Relaxed structures: Ti

In pure Ti, every Ti atom was replaced by V or Zr. Each began in the structure of Ti, and the atoms and the lattice relaxed within its symmetry.

V (P6/mmm), unstable to distortion according to a learned potential, relaxed in r2SCAN (our DFT code):
{"group": "P6/mmm", "cell": {"a": 4.433, "c": 2.368}, "sites": [["V", "1a", 0, 0, 0], ["V", "2d", "1/3", "2/3", 0.5]]}

V (P6/mmm), unstable to distortion according to a learned potential, relaxed in PBEsol (our DFT code):
{"group": "P6/mmm", "cell": {"a": 4.405, "c": 2.343}, "sites": [["V", "1a", 0, 0, 0], ["V", "2d", "1/3", "2/3", 0.5]]}

V (P6/mmm), unstable to distortion according to a learned potential, relaxed in LDA (Quantum ESPRESSO):
{"group": "P6/mmm", "cell": {"a": 4.368, "c": 2.306}, "sites": [["V", "1a", 0, 0, 0], ["V", "2d", "1/3", "2/3", 0.5]]}

V (P6/mmm), unstable to distortion according to a learned potential, relaxed in SCAN+rVV10 (VASP):
{"group": "P6/mmm", "cell": {"a": 4.413, "c": 2.369}, "sites": [["V", "1a", 0, 0, 0], ["V", "2d", "1/3", "2/3", 0.5]]}

V (P6/mmm), unstable to distortion according to a learned potential, relaxed in MS2 (GPAW):
{"group": "P6/mmm", "cell": {"a": 4.417, "c": 2.41}, "sites": [["V", "1a", 0, 0, 0], ["V", "2d", "1/3", "2/3", 0.5]]}

V (P6/mmm), unstable to distortion according to a learned potential, relaxed in HSEsol (our DFT code):
{"group": "P6/mmm", "cell": {"a": 4.386, "c": 2.346}, "sites": [["V", "1a", 0, 0, 0], ["V", "2d", "1/3", "2/3", 0.5]]}

Zr (P6/mmm), relaxed in SCAN+rVV10 (VASP):
{"group": "P6/mmm", "cell": {"a": 5.014, "c": 3.147}, "sites": [["Zr", "1a", 0, 0, 0], ["Zr", "2d", "1/3", "2/3", 0.5]]}

Zr (P6/mmm), relaxed in MS2 (GPAW):
{"group": "P6/mmm", "cell": {"a": 5.018, "c": 3.136}, "sites": [["Zr", "1a", 0, 0, 0], ["Zr", "2d", "1/3", "2/3", 0.5]]}

Zr (P6/mmm), relaxed in HSE06 (our DFT code):
{"group": "P6/mmm", "cell": {"a": 5.036, "c": 3.153}, "sites": [["Zr", "1a", 0, 0, 0], ["Zr", "2d", "1/3", "2/3", 0.5]]}

Zr (P6/mmm), relaxed in HSEsol (our DFT code):
{"group": "P6/mmm", "cell": {"a": 4.987, "c": 3.13}, "sites": [["Zr", "1a", 0, 0, 0], ["Zr", "2d", "1/3", "2/3", 0.5]]}
